Relaxed structures: SrAuSi3

One point defect at a time was put into SrAuSi3: Si vacancy (5-fold site); Sr vacancy; Si-on-Au antisite. The perfect cell has 25 atoms. Its lattice was held, and the atoms relaxed.

A neutral Si vacancy (5-fold site) in SrAuSi3 (I4mm), 25-atom cell, relaxed in r2SCAN (VASP):
{"group": "I4", "cell": {"a": 9.899, "c": 9.91}, "sites": [["Au", "2a", 0, 0, 0.8601], ["Au", "8c", 0.0965, 0.6993, 0.3307], ["Si", "4b", 0, 0.5, 0.4542], ["Si", "8c", 0.0951, 0.7041, 0.0791], ["Si", "8c", 0.1057, 0.2041, 0.9561], ["Si", "8c", 0.1129, 0.2184, 0.453], ["Sr", "2a", 0, 0, 0.2132], ["Sr", "8c", 0.0935, 0.7069, 0.6944]]}

A neutral Si vacancy (5-fold site) in SrAuSi3 (I4mm), 25-atom cell, relaxed in PBE (Quantum ESPRESSO):
{"group": "I4", "cell": {"a": 9.95, "c": 9.955}, "sites": [["Au", "2a", 0, 0, 0.8572], ["Au", "8c", 0.0963, 0.7, 0.3297], ["Si", "4b", 0, 0.5, 0.4545], ["Si", "8c", 0.0962, 0.7035, 0.078], ["Si", "8c", 0.1051, 0.2047, 0.9557], ["Si", "8c", 0.11, 0.2131, 0.4555], ["Sr", "2a", 0, 0, 0.2089], ["Sr", "8c", 0.095, 0.7054, 0.6961]]}

A neutral Sr vacancy in SrAuSi3 (I4mm), 25-atom cell, relaxed in r2SCAN (VASP):
{"group": "I4", "cell": {"a": 9.899, "c": 9.91}, "sites": [["Au", "2a", 0, 0, 0.2306], ["Au", "8c", 0.1035, 0.6975, 0.7352], ["Si", "2a", 0, 0, 0.9775], ["Si", "4b", 0, 0.5, 0.3557], ["Si", "8c", 0.0967, 0.196, 0.3604], ["Si", "8c", 0.0972, 0.1974, 0.8479], ["Si", "8c", 0.1002, 0.7035, 0.4824], ["Sr", "8c", 0.1009, 0.7005, 0.0975]]}

A neutral Sr vacancy in SrAuSi3 (I4mm), 25-atom cell, relaxed in PBE (Quantum ESPRESSO):
{"group": "I4", "cell": {"a": 9.95, "c": 9.955}, "sites": [["Au", "2a", 0, 0, 0.2297], ["Au", "8c", 0.1035, 0.6975, 0.7345], ["Si", "2a", 0, 0, 0.9763], ["Si", "4b", 0, 0.5, 0.3565], ["Si", "8c", 0.0965, 0.1964, 0.3606], ["Si", "8c", 0.098, 0.1992, 0.8489], ["Si", "8c", 0.1008, 0.7032, 0.4819], ["Sr", "8c", 0.101, 0.7004, 0.0974]]}

A neutral Si-on-Au antisite in SrAuSi3 (I4mm), 25-atom cell, relaxed in r2SCAN (VASP):
{"group": "I4", "cell": {"a": 9.899, "c": 9.91}, "sites": [["Au", "8c", 0.1, 0.7026, 0.7324], ["Si", "2a", 0, 0, 0.2431], ["Si", "2a", 0, 0, 0.9773], ["Si", "4b", 0, 0.5, 0.3543], ["Si", "8c", 0.0975, 0.7027, 0.4734], ["Si", "8c", 0.0998, 0.1993, 0.8588], ["Si", "8c", 0.1015, 0.1996, 0.3553], ["Sr", "2a", 0, 0, 0.6019], ["Sr", "8c", 0.0979, 0.6983, 0.1005]]}

A neutral Si-on-Au antisite in SrAuSi3 (I4mm), 25-atom cell, relaxed in PBE (Quantum ESPRESSO):
{"group": "I4", "cell": {"a": 9.95, "c": 9.955}, "sites": [["Au", "8c", 0.0998, 0.7027, 0.7314], ["Si", "2a", 0, 0, 0.2421], ["Si", "2a", 0, 0, 0.9792], ["Si", "4b", 0, 0.5, 0.3548], ["Si", "8c", 0.0973, 0.7026, 0.4733], ["Si", "8c", 0.0998, 0.199, 0.8597], ["Si", "8c", 0.1014, 0.1994, 0.3551], ["Sr", "2a", 0, 0, 0.6014], ["Sr", "8c", 0.0978, 0.6985, 0.1005]]}
